Relaxed structures: CdSn3O4

The amount of Al in a sheet of CdSn3O4 was varied, by putting it in place of one Sn atom (site 1 of 2) in cells of 32 and 16 atoms. In each cell the atoms and the in-plane lattice relaxed.

A sheet of CdSn3O4, relaxed in PBEsol (VASP):
8
Lattice="4.2034 0 0 0 7.2151 0 0 0 15.3054" pbc="T T F"
Sn 0 3.608 6.492
Cd 0 0 6.944
O 2.102 3.608 7.404
O 2.102 0 7.551
O 0 1.987 7.874
O 0 5.228 7.874
Sn 2.102 1.894 8.776
Sn 2.102 5.321 8.776

Al substituting for Sn (site 1 of 2) in a sheet of CdSn3O4, 8.33% Al, relaxed in PBEsol (VASP):
32
Lattice="7.9712 7.1994 0 -7.9712 7.1994 0 0 0 15.3054" pbc="T T F"
O -5.978 7.92 6.032
Sn -0.372 3.751 6.251
Sn -3.613 10.95 6.251
O 1.993 3.928 6.572
Cd -7.816 7.137 6.749
Cd -4.141 7.137 6.749
Cd -0.001 7.414 6.875
Cd 3.987 7.414 6.875
Sn 0.188 10.413 7.015
Sn 3.798 10.413 7.015
Al 1.993 2.197 7.058
O 0.291 2.157 7.615
O -2.17 7.25 7.597
O 6.156 7.25 7.597
O -4.277 9.357 7.615
O -2.116 3.534 7.652
O -0.146 5.307 7.653
O 4.131 5.307 7.653
O -1.869 10.734 7.652
O -4.264 5.238 7.912
O 1.993 7.144 7.869
O 0.278 12.437 7.912
O 1.993 10.423 8.342
Sn 1.993 5.084 8.487
O -0.129 8.971 8.608
O 4.114 8.971 8.608
Sn -2.007 5.418 8.816
Sn 5.993 5.418 8.816
Sn -1.724 1.794 8.985
Sn -2.262 8.993 8.985
Sn 1.993 12.334 9.208
Sn 1.993 8.581 9.488

Al substituting for Sn (site 1 of 2) in a sheet of CdSn3O4, 16.7% Al, relaxed in PBEsol (VASP):
16
Lattice="-3.8429 7.0634 0 -3.8423 -7.0631 0 0 0 15.3054" pbc="T T F"
Sn -4.065 -3.826 6.643
Cd -3.521 0.228 6.631
Cd -0.345 0.225 6.628
Sn -3.644 3.236 6.647
O -5.777 3.287 7.03
O -5.777 0.206 7.133
O -3.832 -1.874 7.471
O -3.877 5.187 7.473
Al -5.776 1.763 8.044
O -1.932 3.442 7.977
O -1.932 0.063 8.235
O -3.637 -5.091 8.47
O -4.072 1.971 8.468
Sn -5.775 -1.501 8.581
Sn -1.933 -2.013 8.701
Sn -1.926 1.819 9.449
